Relaxed structures: BaHgSnS4

In BaHgSnS4, one Ba atom in 4 was replaced by K, Cs or Pb. All runs used one cell of 28 atoms, in which the atoms and the lattice relaxed.

BaHgSnS4 (Ama2), relaxed in r2SCAN+SOC:
{"group": "Ama2", "cell": {"a": 10.948, "b": 10.939, "c": 6.681}, "sites": [["Ba", "4a", 0, 0, 0.9988], ["Hg", "4b", 0.25, 0.1717, 0.4483], ["S", "4b", 0.25, 0.0979, 0.7912], ["S", "4b", 0.25, 0.4474, 0.7496], ["S", "8c", 0.0816, 0.2643, 0.2164], ["Sn", "4b", 0.25, 0.2873, 0.9857]]}

BaHgSnS4 (Ama2), relaxed in HISS:
{"group": "Ama2", "cell": {"a": 10.91, "b": 10.899, "c": 6.652}, "sites": [["Ba", "4a", 0, 0, 0.9975], ["Hg", "4b", 0.25, 0.1698, 0.4474], ["S", "4b", 0.25, 0.0999, 0.7922], ["S", "4b", 0.25, 0.447, 0.7519], ["S", "8c", 0.0834, 0.2639, 0.2159], ["Sn", "4b", 0.25, 0.2873, 0.9859]]}

K substituting for Ba in BaHgSnS4 (Ama2), 1 in 4, relaxed in r2SCAN:
28
Lattice="0 0 -6.6889 0.0234 -10.8825 0 -10.9854 0.0233 0" pbc="T T T"
Ba -5.493 0.012 -6.671
S -10.058 -7.922 -5.291
S -0.904 -2.937 -5.291
S -6.38 -8.002 -5.209
S -4.582 -2.857 -5.209
S -2.725 -10.32 -5.014
S -8.237 -0.539 -5.014
S -2.77 -6.504 -4.76
S -8.192 -4.355 -4.76
Hg -8.497 -8.973 -3.654
Hg -2.465 -1.886 -3.654
Sn -2.8 -8.574 -3.439
Ba 0.012 -5.441 -3.375
Sn -8.162 -2.285 -3.439
Ba -5.481 -5.43 -3.328
S -0.876 -8.328 -1.978
S -10.086 -2.532 -1.978
S -4.563 -8.277 -1.84
S -6.4 -2.582 -1.84
S -8.253 -5.989 -1.679
S -2.709 -4.87 -1.679
S -8.174 -9.809 -1.414
S -2.788 -1.05 -1.414
Hg -2.448 -7.382 -0.299
Hg -8.514 -3.477 -0.299
Sn -8.16 -7.752 -0.107
Sn -2.802 -3.107 -0.107
K 0 0 -0.027

K substituting for Ba in BaHgSnS4 (Ama2), 1 in 4, relaxed in PBEsol:
28
Lattice="0 0 -6.6182 0.0284 -10.7277 0 -10.8196 0.0284 0" pbc="T T T"
Ba -5.41 0.014 -6.616
S -6.236 -7.89 -5.151
S -9.909 -7.813 -5.172
S -0.882 -2.886 -5.172
S -4.555 -2.809 -5.151
S -2.696 -10.176 -5.002
S -8.095 -0.523 -5.002
S -2.714 -6.358 -4.7
S -8.077 -4.342 -4.7
Hg -8.208 -8.878 -3.642
Hg -2.583 -1.822 -3.642
Sn -2.729 -8.441 -3.405
Sn -8.062 -2.258 -3.405
Ba 0.014 -5.364 -3.317
Ba -5.396 -5.35 -3.304
S -0.842 -8.187 -1.91
S -9.949 -2.512 -1.91
S -4.533 -8.155 -1.822
S -6.258 -2.544 -1.822
S -8.102 -5.901 -1.704
S -2.689 -4.799 -1.704
S -8.059 -9.714 -1.384
S -2.732 -0.985 -1.384
Hg -2.543 -7.217 -0.333
Hg -8.248 -3.482 -0.333
Sn -8.058 -7.645 -0.102
Sn -2.733 -3.054 -0.102
K 0 0 0.001

K substituting for Ba in BaHgSnS4 (Ama2), 1 in 4, relaxed in r2SCAN+SOC:
28
Lattice="0 0 -6.679 0.0207 -10.885 0 -10.9833 0.0206 0" pbc="T T T"
Ba -5.492 0.01 -6.66
S -10.053 -7.933 -5.275
S -0.909 -2.931 -5.275
S -6.383 -8.009 -5.196
S -4.58 -2.855 -5.196
S -2.726 -10.33 -5.002
S -8.236 -0.535 -5.002
S -2.772 -6.509 -4.759
S -8.191 -4.355 -4.759
Hg -8.492 -8.985 -3.654
Hg -2.471 -1.88 -3.654
Sn -2.798 -8.577 -3.435
Ba 0.01 -5.443 -3.371
Sn -8.165 -2.287 -3.435
Ba -5.481 -5.432 -3.325
S -0.881 -8.322 -1.966
S -10.082 -2.543 -1.966
S -4.56 -8.277 -1.834
S -6.403 -2.588 -1.834
S -8.252 -5.991 -1.675
S -2.711 -4.873 -1.675
S -8.173 -9.812 -1.418
S -2.79 -1.053 -1.418
Hg -2.462 -7.37 -0.308
Hg -8.501 -3.494 -0.308
Sn -8.161 -7.757 -0.107
Sn -2.802 -3.107 -0.107
K 0 0 -0.028

K substituting for Ba in BaHgSnS4 (Ama2), 1 in 4, relaxed in HSE06 (doubtful: a missing or small moment may come from starting with too little spin, or none):
28
Lattice="0 0 -6.6967 0.0094 -10.9569 0 -11.0039 0.0093 0" pbc="T T T"
Ba -5.502 0.005 -6.684
S -10.042 -7.997 -5.26
S -0.953 -2.95 -5.26
S -6.405 -8.069 -5.221
S -4.589 -2.878 -5.221
S -2.771 -10.396 -4.994
S -8.223 -0.551 -4.994
S -2.788 -6.571 -4.761
S -8.206 -4.377 -4.761
Hg -8.401 -9.081 -3.688
Hg -2.594 -1.867 -3.688
Sn -2.802 -8.631 -3.449
Ba 0.005 -5.478 -3.387
Sn -8.193 -2.317 -3.449
Ba -5.497 -5.474 -3.343
S -0.92 -8.337 -1.967
S -10.075 -2.61 -1.967
S -4.57 -8.331 -1.851
S -6.425 -2.616 -1.851
S -8.26 -6.045 -1.67
S -2.735 -4.903 -1.67
S -8.188 -9.854 -1.404
S -2.807 -1.093 -1.404
Hg -2.571 -7.369 -0.341
Hg -8.423 -3.579 -0.341
Sn -8.194 -7.809 -0.104
Sn -2.8 -3.139 -0.104
K 0 0 -0.027

Cs substituting for Ba in BaHgSnS4 (Ama2), 1 in 4, relaxed in r2SCAN:
28
Lattice="0 0 -6.7199 -0.0009 -11.0515 0 -11.124 -0.0008 0" pbc="T T T"
Cs 0 0 -6.594
S -6.424 -8.097 -5.289
S -4.701 -2.955 -5.289
S -10.058 -7.968 -5.235
S -1.067 -3.084 -5.235
S -2.998 -10.518 -4.942
S -8.127 -0.535 -4.942
S -2.846 -6.644 -4.801
S -8.279 -4.408 -4.801
Hg -8.292 -9.062 -3.705
Hg -2.832 -1.99 -3.705
Sn -2.936 -8.698 -3.457
Sn -8.188 -2.354 -3.457
Ba 0 -5.526 -3.396
Ba -5.562 -5.526 -3.341
S -0.979 -8.414 -2.04
S -10.146 -2.638 -2.04
S -4.664 -8.366 -1.829
S -6.46 -2.686 -1.829
S -8.347 -6.072 -1.704
S -2.778 -4.98 -1.704
S -8.25 -9.88 -1.425
S -2.875 -1.173 -1.425
Hg -2.498 -7.464 -0.326
Hg -8.627 -3.588 -0.326
Sn -8.261 -7.824 -0.122
Sn -2.864 -3.228 -0.122
Ba -5.562 0 -0.068

Cs substituting for Ba in BaHgSnS4 (Ama2), 1 in 4, relaxed in PBEsol:
28
Lattice="0 0 -6.6421 0.0135 -10.8641 0 -10.9854 0.0138 0" pbc="T T T"
Cs 0 0 -6.529
S -6.276 -7.972 -5.213
S -4.696 -2.878 -5.213
S -9.918 -7.832 -5.134
S -1.053 -3.018 -5.134
S -2.931 -10.338 -4.931
S -8.041 -0.512 -4.931
S -2.783 -6.458 -4.729
S -8.189 -4.392 -4.729
Hg -8.142 -8.948 -3.668
Hg -2.83 -1.903 -3.668
Sn -2.86 -8.531 -3.42
Sn -8.112 -2.319 -3.42
Ba -5.486 -5.425 -3.328
Ba 0.007 -5.432 -3.337
S -0.944 -8.238 -1.965
S -10.028 -2.612 -1.965
S -4.629 -8.219 -1.803
S -6.343 -2.632 -1.803
S -8.212 -5.98 -1.735
S -2.76 -4.87 -1.735
S -8.129 -9.768 -1.398
S -2.843 -1.082 -1.398
Hg -2.62 -7.254 -0.362
Hg -8.352 -3.596 -0.362
Sn -8.132 -7.704 -0.11
Sn -2.84 -3.147 -0.11
Ba -5.493 0.007 -0.056

Cs substituting for Ba in BaHgSnS4 (Ama2), 1 in 4, relaxed in r2SCAN+SOC:
28
Lattice="0 0 -6.7086 -0.0032 -11.0539 0 -11.1212 -0.0031 0" pbc="T T T"
Cs 0 0 -6.581
S -6.425 -8.105 -5.278
S -4.699 -2.952 -5.278
S -10.05 -7.98 -5.213
S -1.075 -3.077 -5.213
S -3.002 -10.525 -4.933
S -8.122 -0.532 -4.933
S -2.849 -6.649 -4.799
S -8.275 -4.408 -4.799
Hg -8.272 -9.075 -3.705
Hg -2.853 -1.982 -3.705
Sn -2.937 -8.702 -3.452
Sn -8.188 -2.355 -3.452
Ba -0.002 -5.527 -3.393
Ba -5.562 -5.529 -3.335
S -0.984 -8.41 -2.03
S -10.14 -2.647 -2.03
S -4.662 -8.366 -1.821
S -6.462 -2.691 -1.821
S -8.346 -6.072 -1.697
S -2.779 -4.985 -1.697
S -8.254 -9.881 -1.43
S -2.871 -1.176 -1.43
Hg -2.506 -7.454 -0.332
Hg -8.618 -3.603 -0.332
Sn -8.264 -7.829 -0.122
Sn -2.86 -3.228 -0.122
Ba -5.561 -0.002 -0.074

Cs substituting for Ba in BaHgSnS4 (Ama2), 1 in 4, relaxed in HSE06 (doubtful: a missing or small moment may come from starting with too little spin, or none):
28
Lattice="0 0 -6.7185 -0.0049 -11.1192 0 -11.1616 -0.0048 0" pbc="T T T"
Cs 0 0 -6.664
S -6.453 -8.163 -5.269
S -4.713 -2.961 -5.269
S -10.062 -8.04 -5.223
S -1.105 -3.084 -5.223
S -2.992 -10.579 -4.931
S -8.175 -0.545 -4.931
S -2.873 -6.701 -4.794
S -8.294 -4.423 -4.794
Hg -8.335 -9.173 -3.715
Hg -2.831 -1.951 -3.715
Sn -2.931 -8.752 -3.468
Sn -8.236 -2.373 -3.468
Ba -5.583 -5.562 -3.35
Ba -0.002 -5.56 -3.411
S -1.023 -8.396 -2.025
S -10.143 -2.728 -2.025
S -4.664 -8.426 -1.835
S -6.503 -2.698 -1.835
S -8.361 -6.129 -1.687
S -2.805 -4.995 -1.687
S -8.24 -9.919 -1.414
S -2.926 -1.205 -1.414
Hg -2.658 -7.433 -0.373
Hg -8.509 -3.691 -0.373
Sn -8.273 -7.88 -0.108
Sn -2.894 -3.244 -0.108
Ba -5.581 -0.002 -0.022

Pb substituting for Ba in BaHgSnS4 (Ama2), 1 in 4, relaxed in r2SCAN (doubtful: the cells may differ in a second way, such as a distortion that only some of them made, so their differences needn't come from the stated change):
28
Lattice="0 0 -6.654 -0.0106 -10.7921 0 -10.9097 -0.0106 0" pbc="T T T"
Ba -5.455 -0.005 -6.536
S -10.073 -7.852 -5.32
S -6.239 -7.916 -5.281
S -0.847 -2.95 -5.32
S -4.681 -2.887 -5.281
S -2.592 -10.288 -5.043
S -8.328 -0.515 -5.043
S -2.646 -6.49 -4.703
S -8.274 -4.313 -4.703
Hg -8.873 -8.964 -3.542
Hg -2.047 -1.839 -3.542
Sn -2.575 -8.584 -3.416
Ba -5.46 -5.401 -3.412
Sn -8.345 -2.219 -3.416
Ba -0.005 -5.396 -3.187
S -4.554 -8.375 -1.992
S -6.366 -2.428 -1.992
S -0.776 -8.378 -1.873
S -10.144 -2.425 -1.873
S -8.139 -5.923 -1.641
S -2.782 -4.88 -1.641
S -8.216 -9.777 -1.38
S -2.704 -1.026 -1.38
Pb 0 0 -0.258
Hg -3.292 -7.322 -0.207
Hg -7.628 -3.481 -0.207
Sn -8.093 -7.686 -0.073
Sn -2.827 -3.116 -0.073

Pb substituting for Ba in BaHgSnS4 (Ama2), 1 in 4, relaxed in PBEsol:
28
Lattice="0 0 -6.5802 -0.0003 -10.6667 0 -10.7002 -0.0003 0" pbc="T T T"
Ba -5.35 0 -6.552
S -9.954 -7.903 -5.172
S -0.747 -2.764 -5.172
S -2.563 -10.094 -5.059
S -6.235 -7.872 -5.112
S -4.466 -2.795 -5.112
S -8.137 -0.573 -5.059
S -2.663 -6.329 -4.638
S -8.037 -4.338 -4.638
Hg -8.158 -8.915 -3.637
Hg -2.542 -1.752 -3.637
Sn -2.615 -8.429 -3.378
Sn -8.085 -2.238 -3.378
Ba -5.35 -5.333 -3.289
Ba 0 -5.333 -3.277
S -4.508 -8.193 -1.876
S -6.193 -2.474 -1.876
S -0.801 -8.21 -1.788
S -9.9 -2.457 -1.788
S -8.033 -5.896 -1.68
S -2.668 -4.771 -1.68
S -8.088 -9.733 -1.353
S -2.612 -0.934 -1.353
Hg -2.704 -7.167 -0.334
Hg -7.997 -3.5 -0.334
Sn -8.069 -7.638 -0.086
Sn -2.631 -3.029 -0.086
Pb 0 0 -0.079

Pb substituting for Ba in BaHgSnS4 (Ama2), 1 in 4, relaxed in r2SCAN+SOC (doubtful: the cells may differ in a second way, such as a distortion that only some of them made, so their differences needn't come from the stated change):
28
Lattice="0 0 -6.6462 -0.016 -10.788 0 -10.9201 -0.016 0" pbc="T T T"
Ba -5.46 -0.008 -6.526
S -6.248 -7.912 -5.277
S -10.082 -7.844 -5.305
S -0.854 -2.96 -5.305
S -4.688 -2.892 -5.277
S -2.608 -10.298 -5.031
S -8.328 -0.506 -5.031
S -2.654 -6.497 -4.699
S -8.283 -4.307 -4.699
Hg -8.888 -8.973 -3.544
Hg -2.048 -1.831 -3.544
Sn -2.587 -8.589 -3.411
Ba -5.468 -5.402 -3.407
Sn -8.349 -2.215 -3.411
Ba -0.008 -5.394 -3.183
S -4.561 -8.371 -1.98
S -6.375 -2.433 -1.98
S -0.783 -8.383 -1.873
S -10.153 -2.421 -1.873
S -8.151 -5.913 -1.635
S -2.785 -4.891 -1.635
S -8.23 -9.769 -1.383
S -2.706 -1.035 -1.383
Pb 0 0 -0.289
Hg -3.307 -7.313 -0.206
Hg -7.629 -3.491 -0.206
Sn -8.106 -7.681 -0.071
Sn -2.83 -3.123 -0.071

Pb substituting for Ba in BaHgSnS4 (Ama2), 1 in 4, relaxed in HISS (doubtful: the cells may differ in a second way, such as a distortion that only some of them made, so their differences needn't come from the stated change):
28
Lattice="0 0 -6.6252 -0.0174 -10.7608 0 -10.86 -0.0175 0" pbc="T T T"
Ba -5.43 -0.009 -6.523
S -6.238 -7.903 -5.261
S -10.001 -7.834 -5.279
S -4.639 -2.876 -5.261
S -0.876 -2.944 -5.279
S -2.602 -10.261 -4.998
S -8.276 -0.517 -4.998
S -2.64 -6.502 -4.673
S -8.238 -4.276 -4.673
Hg -8.775 -8.971 -3.553
Hg -2.102 -1.807 -3.553
Sn -2.58 -8.565 -3.399
Ba -5.439 -5.389 -3.409
Sn -8.297 -2.213 -3.399
Ba -0.009 -5.38 -3.189
S -4.509 -8.338 -1.964
S -6.369 -2.44 -1.964
S -0.796 -8.364 -1.874
S -10.081 -2.415 -1.874
S -8.108 -5.909 -1.62
S -2.77 -4.869 -1.62
S -8.192 -9.724 -1.367
S -2.686 -1.055 -1.367
Pb 0 0 -0.285
Hg -3.226 -7.271 -0.225
Hg -7.651 -3.507 -0.225
Sn -8.07 -7.663 -0.073
Sn -2.807 -3.116 -0.073

Pb substituting for Ba in BaHgSnS4 (Ama2), 1 in 4, relaxed in HSE06:
28
Lattice="0 0 -6.6574 -0.0082 -10.8503 0 -10.8671 -0.0083 0" pbc="T T T"
Ba -5.434 -0.004 -6.633
S -10.064 -8.021 -5.256
S -0.812 -2.838 -5.256
S -6.381 -8.023 -5.189
S -4.495 -2.835 -5.189
S -2.616 -10.278 -5.055
S -8.259 -0.581 -5.055
S -2.695 -6.511 -4.689
S -8.181 -4.348 -4.689
Hg -8.352 -9.067 -3.682
Hg -2.523 -1.792 -3.682
Sn -2.657 -8.588 -3.417
Ba -5.438 -5.429 -3.362
Sn -8.218 -2.271 -3.417
Ba -0.004 -5.425 -3.308
S -4.535 -8.336 -1.916
S -6.341 -2.522 -1.916
S -0.868 -8.359 -1.825
S -10.007 -2.5 -1.825
S -8.155 -5.999 -1.647
S -2.72 -4.86 -1.647
S -8.224 -9.832 -1.371
S -2.652 -1.026 -1.371
Hg -2.797 -7.304 -0.332
Hg -8.079 -3.555 -0.332
Sn -8.187 -7.76 -0.085
Sn -2.688 -3.098 -0.085
Pb 0 0 -0.146
